Relaxed structures: Au2Ni3Sn2

A uniaxial stress strained Au2Ni3Sn2 along [001]. Positive strain is tensile. Indices refer to the conventional cell of the ordered crystal (C2/m). The atoms and the rest of the lattice relaxed, so that the only stress is the imposed one.

Au2Ni3Sn2 (C2/m), -1.5% uniaxial strain along [001], relaxed in PBE (Quantum ESPRESSO):
{"group": "C2/m", "cell": {"a": 12.16, "b": 4.054, "c": 5.203, "beta": 107.75}, "sites": [["Au", "4i", 0.1776, 0, 0.8149], ["Ni", "2a", 0, 0, 0], ["Ni", "4i", 0.2102, 0, 0.3324], ["Sn", "4i", 0.0777, 0.5, 0.3202]]}

Au2Ni3Sn2 (C2/m), -0.75% uniaxial strain along [001], relaxed in PBE (Quantum ESPRESSO):
{"group": "C2/m", "cell": {"a": 12.098, "b": 4.053, "c": 5.242, "beta": 107.97}, "sites": [["Au", "4i", 0.1781, 0, 0.8155], ["Ni", "2a", 0, 0, 0], ["Ni", "4i", 0.2104, 0, 0.3329], ["Sn", "4i", 0.0768, 0.5, 0.3193]]}

Au2Ni3Sn2 (C2/m), +0.75% uniaxial strain along [001], relaxed in PBE (Quantum ESPRESSO):
{"group": "C2/m", "cell": {"a": 11.974, "b": 4.05, "c": 5.322, "beta": 108.4}, "sites": [["Au", "4i", 0.1791, 0, 0.8169], ["Ni", "2a", 0, 0, 0], ["Ni", "4i", 0.2109, 0, 0.3341], ["Sn", "4i", 0.0748, 0.5, 0.3172]]}

Au2Ni3Sn2 (C2/m), +1.5% uniaxial strain along [001], relaxed in PBE (Quantum ESPRESSO):
{"group": "C2/m", "cell": {"a": 11.912, "b": 4.048, "c": 5.361, "beta": 108.61}, "sites": [["Au", "4i", 0.1794, 0, 0.8174], ["Ni", "2a", 0, 0, 0], ["Ni", "4i", 0.2113, 0, 0.3348], ["Sn", "4i", 0.0738, 0.5, 0.3159]]}

Au2Ni3Sn2 (C2/m), +1.5% uniaxial strain along [001], other dimensions held, relaxed in PBE (Quantum ESPRESSO):
{"group": "C2/m", "cell": {"a": 12.054, "b": 4.051, "c": 5.361, "beta": 108.43}, "sites": [["Au", "4i", 0.1794, 0, 0.818], ["Ni", "2a", 0, 0, 0], ["Ni", "4i", 0.2109, 0, 0.3343], ["Sn", "4i", 0.0752, 0.5, 0.3175]]}
